Relaxed structures: InGa

The crystal structure of InGa was changed from CsCl type to C2/m or CuPt type. The composition was held, and the atoms and the lattice relaxed within each structure's symmetry.

InGa (C2/m), unstable to distortion according to a learned potential, relaxed in PBEsol:
{"group": "C2/m", "cell": {"a": 5.683, "b": 3.469, "c": 4.799, "beta": 110.46}, "sites": [["Ga", "2a", 0, 0, 0], ["In", "2d", 0, 0.5, 0.5]]}

InGa (R-3m), unstable to distortion according to a learned potential, relaxed in PBEsol:
{"group": "R-3m", "cell": {"a": 3.292, "c": 14.08}, "sites": [["Ga", "3b", 0, 0, 0.5], ["In", "3a", 0, 0, 0]]}
